Crystal record: Ni2PdS4 (Cmmm)

Ni2PdS4 was modelled from Ni3O4 (Cmmm) by replacing 33.3% of the Ni by Pd in an ordered pattern, then replacing O by S.

How was it computed?
r2SCAN: meta-GGA DFT, gave the structure
HSE06: hybrid DFT, relaxed for itself
PBEsol: plane-wave DFT, relaxed for itself

Computing times, on virtual CPUs of a shared AMD EPYC server
Method | k-points | One run
r2SCAN | 6×6×6 | 2 min on 1 CPU
PBEsol | 6×6×6 | 76 s on 1 CPU
HSE06 | 6×6×6 | 76 s on 8 CPUs
PBEsol+DMFT (w2dynamics) | 10×6×6 | not given
One run is the wall time to compute the 14-atom cell from scratch, at fixed geometry with those k-points, plus any analysis of its bands, orbitals and charges, which differs between methods. DMFT's k-points and times are for primitive cells, which can have fewer atoms, and one run covers its bands and all the iterations of its loop.

The properties listed below are for a state with no moment on Ni. The formation energy's elemental references include the S8 molecule. HSE06 tends to make a metal's bands too wide and its moments too large, so a GGA is often nearer to measurement. The density of states is a broadened average over interpolated bands, and can be 20% or more from the value at the Fermi level itself.

Where are the atoms?
The crystal is orthorhombic (Cmmm). Its 14-atom cell in extended XYZ format, in Å:
14
Lattice="6.6776 0 0 3.3388 -4.7791 3.4252 3.3388 -4.7791 -3.4252" pbc="T T T"
S 4.975 -4.779 -1.713
S 8.38 -4.779 -1.713
S 3.339 -2.424 0
S 10.016 -7.134 0
S 4.975 -4.779 1.713
S 8.38 -4.779 1.713
S 6.678 -7.203 0
S 6.678 -2.355 0
Pd 0 0 0
Pd 3.339 -4.779 0
Ni 5.008 -2.39 -1.713
Ni 1.669 -2.39 1.713
Ni 5.008 -2.39 1.713
Ni 1.669 -2.39 -1.713

What is known of its stability?
At 0 K, r2SCAN finds no imaginary vibration at the zone centre, though HSE06 finds it unstable, with imaginary vibration at the zone centre (down to 260i cm⁻¹).

What does the calculation predict?
Property | Method and value
Formation energy (eV/atom) | r2SCAN gives −0.280, HSE06 gives −0.189, PBEsol gives −0.267
Volume per atom (Å³) | r2SCAN gives 15.62, HSE06 gives 15.52, PBEsol gives 14.97
Bulk modulus (GPa) | PBEsol gives 87
Density of states within 0.4 eV of E_F (states/eV per atom) | r2SCAN gives 0.53, HSE06 gives 0.39, PBEsol gives 0.59

It has no band gap in r2SCAN, and the states at the Fermi level are mainly Ni d and S p. It has none in HSE06 either. Dynamical mean-field theory (PBEsol+DMFT in w2dynamics; U = 8.9 eV and J = 0.93 eV on Ni d; U = 5.2 eV and J = 0.7 eV on Pd d; a static U of 3 eV on S p) describes the paramagnet at 600 K. Such results depend on U and J, and some true Mott insulators stay metals. The paramagnet is a Fermi liquid. It has a mass enhancement of 1.5 and no large unscreened d moment.